Crystal record: Sc4RhNi2Zn (R-3m)

The starting structure is a calculated one from the Alexandria database (agm004800587).

How was it computed?
Our DFT code relaxed the cell in r2SCAN, with our DFT code's soft PAW datasets, plane waves to 500 eV, Gaussian smearing of 0.1 eV. A copy was also relaxed with the hybrid HSE06 (our DFT code), PBEsol (our DFT code) and the machine-learned potential SevenNet-0.

Computing times, on virtual CPUs of a shared AMD EPYC server
Method | k-points | One run
r2SCAN (our DFT code) | 9×9×9 | 87 s on 1 CPU
PBEsol (our DFT code) | 9×9×9 | 54 s on 1 CPU
r2SCAN-L (VASP) | 9×9×9 | not given
r2SCAN+rVV10 (our DFT code) | 9×9×9 | 51 s on 1 CPU
HSE06 (our DFT code) | 7×7×7 | 47 s on 8 CPUs
SevenNet-0 | n/a | under 1 s on 1 CPU
One run is the wall time to compute the 8-atom cell from scratch, at fixed geometry with those k-points, plus any analysis of its bands, orbitals and charges, which differs between methods.

The properties listed below are for a state with no moment on Ni. HSE06 tends to make a metal's bands too wide and its moments too large, so a GGA is often nearer to measurement. The density of states is a broadened average over interpolated bands, and can be 20% or more from the value at the Fermi level itself.

Where are the atoms?
The crystal is trigonal (R-3m). Its primitive cell in POSCAR format:
Sc4RhNi2Zn
1.0
-2.2673 3.927 0
2.2673 3.927 0
-2.2673 -1.309 -7.4437
Sc Ni Zn Rh
4 2 1 1
Direct
0.1225 0.7549 0.6324
0.8775 0.2451 0.3676
0.3732 0.2536 0.8803
0.6268 0.7464 0.1197
0.2505 0.499 0.2485
0.7495 0.501 0.7515
0.5 0 0.5
0 0 0

What does the calculation predict?
Property | Method and value
Formation energy (eV/atom) | r2SCAN gives −0.604, HSE06 gives −0.646, PBEsol gives −0.580, SevenNet-0 gives −0.615
Volume per atom (Å³) | r2SCAN gives 16.57, HSE06 gives 16.72, PBEsol gives 16.17, SevenNet-0 gives 16.94
Bulk modulus (GPa) | PBEsol gives 115, SevenNet-0 gives 95
Density of states at E_F (states/eV per atom) | r2SCAN gives 0.60, HSE06 gives 0.47, PBEsol gives 0.64
Shear modulus (GPa) | PBEsol gives 50, SevenNet-0 gives 18
Debye temperature from elasticity (K) | PBEsol gives 381, SevenNet-0 gives 230

It has no band gap in r2SCAN, and the states at the Fermi level are mainly Sc d and Ni d. It has none in HSE06 either. r2SCAN in the program GPAW has no result, as it didn't converge within the allowed steps.

What is known of its stability?
At 0 K, PBEsol finds no imaginary vibration at the zone centre.